Relaxed structures: ZnSe

The crystal structure of ZnSe was changed from zinc blende to wurtzite, NiAs type or rocksalt. The composition was held, and the atoms and the lattice relaxed within each structure's symmetry.

ZnSe (F-43m), relaxed in optB88-vdW (SIESTA):
{"group": "F-43m", "cell": {"a": 5.779}, "sites": [["Se", "4d", 0.25, 0.25, 0.75], ["Zn", "4a", 0, 0, 0]]}

ZnSe (P63mc), relaxed in optB88-vdW (SIESTA):
{"group": "P6_3mc", "cell": {"a": 4.079, "c": 6.703}, "sites": [["Se", "2b", "1/3", "2/3", 0.3745], ["Zn", "2b", "1/3", "2/3", 0.0005]]}

ZnSe (P63/mmc), unstable to distortion according to a learned potential, relaxed in r2SCAN (VASP):
{"group": "P6_3/mmc", "cell": {"a": 3.783, "c": 6.129}, "sites": [["Se", "2c", "1/3", "2/3", 0.25], ["Zn", "2a", 0, 0, 0]]}

ZnSe (Fm-3m), unstable to distortion according to a learned potential, relaxed in PBE+D3 (VASP):
{"group": "Fm-3m", "cell": {"a": 5.314}, "sites": [["Se", "4b", 0, 0, 0.5], ["Zn", "4a", 0, 0, 0]]}

ZnSe (Fm-3m), unstable to distortion according to a learned potential, relaxed in optB88-vdW (SIESTA):
{"group": "Fm-3m", "cell": {"a": 5.419}, "sites": [["Se", "4b", 0, 0, 0.5], ["Zn", "4a", 0, 0, 0]]}
